Relaxed structures: Ba2HgPSb

One point defect at a time was put into Ba2HgPSb: P vacancy; Hg vacancy; O interstitial. The perfect cell has 30 atoms. Its lattice was held, and the atoms relaxed.

Ba2HgPSb (P-1), relaxed in r2SCAN:
{"group": "P-1", "cell": {"a": 4.726, "b": 8.033, "c": 9.912, "alpha": 106.71, "beta": 90.0, "gamma": 90.0}, "sites": [["Ba", "2i", 0.2499, 0.2271, 0.97], ["Ba", "2i", 0.25, 0.1903, 0.3942], ["Hg", "2i", 0.2501, 0.5142, 0.7379], ["P", "2i", 0.2501, 0.8355, 0.8258], ["Sb", "2i", 0.25, 0.6939, 0.303]]}

Ba2HgPSb (P-1), relaxed in PBEsol:
{"group": "P-1", "cell": {"a": 4.672, "b": 7.879, "c": 9.697, "alpha": 106.1, "beta": 90.0, "gamma": 90.0}, "sites": [["Ba", "2i", 0.2499, 0.2312, 0.971], ["Ba", "2i", 0.2499, 0.1878, 0.3948], ["Hg", "2i", 0.2501, 0.5178, 0.735], ["P", "2i", 0.2501, 0.8419, 0.8271], ["Sb", "2i", 0.25, 0.6922, 0.3046]]}

Ba2HgPSb (P-1), relaxed in r2SCAN+D4:
{"group": "P-1", "cell": {"a": 4.716, "b": 7.986, "c": 9.843, "alpha": 73.51, "beta": 90.0, "gamma": 90.0}, "sites": [["Ba", "2i", 0.2499, 0.7711, 0.9707], ["Ba", "2i", 0.25, 0.8112, 0.3949], ["Hg", "2i", 0.25, 0.4847, 0.7369], ["P", "2i", 0.2501, 0.1625, 0.8256], ["Sb", "2i", 0.25, 0.3066, 0.3029]]}

A neutral P vacancy in Ba2HgPSb (P-1), 30-atom cell, relaxed in r2SCAN:
29
Lattice="8.0333 -4.7259 0.0128 -5.1686 0 -9.5016 8.0333 9.4517 0.0128" pbc="T T T"
Ba 0.851 1.282 -9.159
Ba 8.87 5.798 -9.153
Ba 0.95 5.92 -9.188
P 3.622 -3.513 -7.93
P 3.633 1.148 -7.93
P 3.69 5.911 -7.85
Hg -2.093 1.104 -7.036
Hg 5.958 1.233 -7.041
Hg 5.984 5.919 -6.935
Sb -0.435 -1.185 -6.63
Sb -0.56 3.536 -6.609
Sb 7.564 3.547 -6.592
Ba 3.219 3.524 -5.761
Ba 11.29 3.559 -5.752
Ba 3.378 -1.178 -5.691
Ba -0.527 1.085 -3.814
Ba 7.477 1.279 -3.802
Ba 7.733 5.912 -3.721
Sb 11.206 1.164 -2.878
Sb 3.439 1.136 -2.822
Sb 11.548 5.982 -2.832
Hg 12.854 3.457 -2.493
Hg 4.827 3.625 -2.515
Hg 5.48 -1.169 -2.236
P 7.165 8.262 -1.65
P 7.155 3.553 -1.644
Ba 1.931 -1.181 -0.347
Ba 9.919 3.551 -0.309
Ba 10.076 -1.191 -0.188

A neutral P vacancy in Ba2HgPSb (P-1), 30-atom cell, relaxed in PBEsol:
29
Lattice="7.8787 -4.6721 0.0574 -5.1222 0 -9.3547 7.8787 9.3443 0.0574" pbc="T T T"
Ba 0.761 1.264 -9
Ba 0.854 5.851 -9.015
Ba 8.624 5.74 -8.944
P 3.473 -3.477 -7.774
P 3.485 1.133 -7.779
P 3.541 5.845 -7.699
Hg -2.118 1.106 -6.891
Hg 5.779 1.2 -6.855
Hg 5.801 5.855 -6.74
Sb -0.474 -1.167 -6.494
Sb -0.588 3.494 -6.468
Sb 7.361 3.504 -6.409
Ba 3.25 -1.164 -5.571
Ba 3.12 3.482 -5.635
Ba 11.02 3.519 -5.577
Ba -0.51 1.083 -3.736
Ba 7.334 1.256 -3.682
Ba 7.59 5.845 -3.611
Sb 3.384 1.115 -2.767
Sb 10.994 1.153 -2.781
Sb 11.33 5.92 -2.739
Hg 4.759 3.586 -2.461
Hg 12.63 3.42 -2.397
Hg 5.355 -1.157 -2.187
P 7.055 3.516 -1.554
P 7.06 8.169 -1.558
Ba 1.919 -1.17 -0.319
Ba 9.866 -1.18 -0.154
Ba 9.761 3.511 -0.237

A neutral P vacancy in Ba2HgPSb (P-1), 30-atom cell, relaxed in r2SCAN+D4:
29
Lattice="7.9855 -4.7158 0.0294 -5.1576 0 -9.4571 7.9855 9.4315 0.0294" pbc="T T T"
Ba 0.815 1.279 -9.11
Ba 8.787 5.788 -9.086
Ba 0.914 5.906 -9.134
P 3.572 -3.505 -7.877
P 3.581 1.143 -7.88
P 3.641 5.899 -7.797
Hg -2.105 1.106 -6.986
Hg 5.898 1.225 -6.982
Hg 5.924 5.909 -6.866
Sb -0.447 -1.18 -6.591
Sb -0.57 3.529 -6.565
Sb 7.499 3.538 -6.536
Ba 3.18 3.515 -5.719
Ba 11.199 3.552 -5.69
Ba 3.336 -1.176 -5.646
Ba -0.507 1.087 -3.791
Ba 7.437 1.272 -3.765
Ba 7.699 5.899 -3.688
Sb 3.414 1.135 -2.802
Sb 11.133 1.162 -2.843
Sb 11.479 5.968 -2.793
Hg 12.785 3.447 -2.462
Hg 4.804 3.622 -2.501
Hg 5.454 -1.169 -2.214
P 7.123 3.547 -1.619
P 7.133 8.243 -1.624
Ba 1.932 -1.18 -0.336
Ba 9.872 3.545 -0.282
Ba 10.003 -1.189 -0.181

A neutral Hg vacancy in Ba2HgPSb (P-1), 30-atom cell, relaxed in r2SCAN:
29
Lattice="8.0333 -4.7259 0.0128 -5.1686 0 -9.5016 8.0333 9.4517 0.0128" pbc="T T T"
Ba 0.781 1.125 -9.252
Ba 0.987 5.893 -9.236
Ba 9.062 5.704 -9.001
P 3.591 1.153 -7.918
P 3.718 5.939 -7.859
P 3.767 -3.521 -7.759
Hg 5.953 1.072 -7.168
Hg 6.045 5.838 -7.061
Hg -1.947 1.184 -6.927
Sb -0.429 -1.248 -6.591
Sb 7.508 3.43 -6.595
Sb -0.42 3.552 -6.642
Ba 3.208 3.557 -5.766
Ba 3.369 -1.139 -5.685
Ba 11.375 3.496 -5.742
Ba -0.207 1.069 -3.774
Ba 7.21 5.877 -3.754
Ba 7.035 1.045 -3.745
Sb 3.329 1.32 -2.885
Sb 11.474 1.396 -2.827
Sb 4.475 -2.798 -2.573
Hg 4.783 3.645 -2.383
Hg 13.036 3.825 -2.406
P 6.607 -1.541 -1.743
P 7.185 3.46 -1.676
P 7.403 8.165 -1.639
Ba 9.616 -1.244 -0.469
Ba 2.101 -1.143 -0.285
Ba 9.9 3.505 -0.285

A neutral Hg vacancy in Ba2HgPSb (P-1), 30-atom cell, relaxed in PBEsol:
29
Lattice="7.8787 -4.6721 0.0574 -5.1222 0 -9.3547 7.8787 9.3443 0.0574" pbc="T T T"
Ba 0.688 1.121 -9.084
Ba 0.884 5.828 -9.068
Ba 8.81 5.631 -8.785
P 3.434 1.142 -7.763
P 3.553 5.881 -7.705
P 3.617 -3.482 -7.606
Hg 5.768 1.043 -6.984
Hg 5.851 5.792 -6.871
Hg -1.979 1.173 -6.763
Sb -0.463 -1.231 -6.466
Sb -0.441 3.508 -6.516
Sb 7.29 3.391 -6.413
Ba 3.245 -1.131 -5.567
Ba 3.132 3.513 -5.634
Ba 11.082 3.462 -5.56
Ba -0.18 1.061 -3.716
Ba 6.923 1.029 -3.637
Ba 7.092 5.813 -3.645
Sb 3.301 1.261 -2.81
Sb 11.244 1.365 -2.727
Sb 4.392 -2.742 -2.541
Hg 4.708 3.597 -2.322
Hg 12.783 3.783 -2.322
P 6.495 -1.523 -1.665
P 7.086 3.424 -1.596
P 7.274 8.086 -1.562
Ba 9.43 -1.229 -0.421
Ba 2.079 -1.132 -0.257
Ba 9.737 3.47 -0.216

A neutral Hg vacancy in Ba2HgPSb (P-1), 30-atom cell, relaxed in r2SCAN+D4:
29
Lattice="7.9855 -4.7158 0.0294 -5.1576 0 -9.4571 7.9855 9.4315 0.0294" pbc="T T T"
Ba 0.745 1.128 -9.203
Ba 0.952 5.881 -9.182
Ba 8.979 5.687 -8.929
P 3.541 1.155 -7.869
P 3.666 5.936 -7.803
P 3.717 -3.509 -7.705
Hg 5.894 1.06 -7.111
Hg 5.984 5.838 -6.995
Hg -1.959 1.184 -6.877
Sb -0.436 -1.242 -6.554
Sb -0.425 3.543 -6.604
Sb 7.438 3.423 -6.535
Ba 11.275 3.498 -5.673
Ba 3.187 3.552 -5.722
Ba 3.326 -1.134 -5.637
Ba -0.202 1.07 -3.758
Ba 7.016 1.043 -3.712
Ba 7.198 5.863 -3.722
Sb 3.311 1.313 -2.858
Sb 11.393 1.38 -2.788
Sb 4.425 -2.818 -2.561
Hg 4.764 3.636 -2.365
Hg 12.959 3.797 -2.373
P 6.542 -1.54 -1.725
P 7.16 3.456 -1.653
P 7.366 8.148 -1.616
Ba 9.552 -1.237 -0.454
Ba 2.103 -1.137 -0.276
Ba 9.859 3.509 -0.26

A neutral O interstitial in Ba2HgPSb (P-1), 30-atom cell, relaxed in r2SCAN:
31
Lattice="8.0333 -4.7259 0.0128 -5.1686 0 -9.5016 8.0333 9.4517 0.0128" pbc="T T T"
Ba 0.935 -3.464 -9.26
Ba 0.92 1.161 -9.181
Ba 0.91 6.083 -9.189
P 3.665 -3.479 -7.87
P 3.674 1.252 -7.895
P 3.666 5.997 -7.899
Hg -2.041 1.241 -7.036
Hg 5.989 1.259 -7.025
Hg 5.982 5.998 -7.025
Sb -0.474 3.624 -6.695
Sb 7.52 3.635 -6.651
Sb -0.48 -1.124 -6.623
Ba 3.239 -1.112 -5.78
Ba 3.194 3.625 -5.85
Ba 11.252 3.622 -5.757
Ba -0.454 1.263 -3.777
Ba 7.667 1.369 -3.71
Ba 7.661 5.876 -3.695
Sb 3.266 1.236 -2.938
Sb 11.348 1.246 -2.932
Sb 11.428 6.007 -2.913
Hg 4.794 3.596 -2.644
O 8.351 3.621 -2.628
Hg 4.902 -1.06 -2.528
Hg 12.92 3.59 -2.519
P 7.223 -1.08 -1.673
P 7.209 8.338 -1.671
P 7.074 3.615 -1.524
Ba 9.912 3.628 -0.394
Ba 1.904 -1.103 -0.325
Ba 9.938 -1.117 -0.289

A neutral O interstitial in Ba2HgPSb (P-1), 30-atom cell, relaxed in PBEsol:
31
Lattice="7.8787 -4.6721 0.0574 -5.1222 0 -9.3547 7.8787 9.3443 0.0574" pbc="T T T"
Ba 0.835 -3.423 -9.09
Ba 0.815 1.152 -9.022
Ba 0.805 6.009 -9.032
P 3.503 -3.443 -7.714
P 3.51 1.238 -7.742
P 3.499 5.933 -7.74
Hg -2.082 1.225 -6.882
Hg 5.794 1.239 -6.833
Hg 5.784 5.937 -6.83
Sb -0.52 3.582 -6.56
Sb -0.525 -1.111 -6.485
Sb 7.309 3.595 -6.474
Ba 3.116 -1.098 -5.651
Ba 3.074 3.583 -5.713
Ba 10.954 3.581 -5.575
Ba -0.451 1.25 -3.711
Ba 7.521 1.351 -3.605
Ba 7.513 5.811 -3.587
Sb 3.202 1.222 -2.875
Sb 11.135 1.228 -2.823
Sb 11.218 5.941 -2.819
Hg 4.732 3.552 -2.596
O 8.26 3.579 -2.558
Hg 4.831 -1.045 -2.483
Hg 12.692 3.55 -2.43
P 7.12 -1.065 -1.587
P 7.103 8.243 -1.584
P 6.977 3.571 -1.455
Ba 1.892 -1.091 -0.296
Ba 9.749 3.589 -0.312
Ba 9.774 -1.106 -0.217

A neutral O interstitial in Ba2HgPSb (P-1), 30-atom cell, relaxed in r2SCAN+D4:
31
Lattice="7.9855 -4.7158 0.0294 -5.1576 0 -9.4571 7.9855 9.4315 0.0294" pbc="T T T"
Ba 0.896 -3.456 -9.209
Ba 0.88 1.162 -9.135
Ba 0.869 6.066 -9.144
P 3.61 -3.473 -7.814
P 3.618 1.25 -7.842
P 3.608 5.986 -7.842
Hg -2.058 1.235 -6.985
Hg 5.924 1.254 -6.96
Hg 5.915 5.991 -6.958
Sb -0.491 3.616 -6.655
Sb -0.493 -1.122 -6.583
Sb 7.45 3.629 -6.598
Ba 3.15 3.617 -5.8
Ba 3.195 -1.109 -5.735
Ba 11.142 3.615 -5.69
Ba -0.444 1.261 -3.761
Ba 7.625 1.362 -3.681
Ba 7.62 5.867 -3.665
Sb 3.248 1.235 -2.911
Sb 11.282 1.24 -2.888
Sb 11.358 5.996 -2.872
Hg 4.78 3.588 -2.628
O 8.327 3.613 -2.609
Hg 4.88 -1.059 -2.515
Hg 12.849 3.584 -2.491
P 7.192 -1.077 -1.649
P 7.176 8.32 -1.647
P 7.052 3.606 -1.506
Ba 9.869 3.622 -0.36
Ba 1.903 -1.102 -0.313
Ba 9.891 -1.115 -0.261
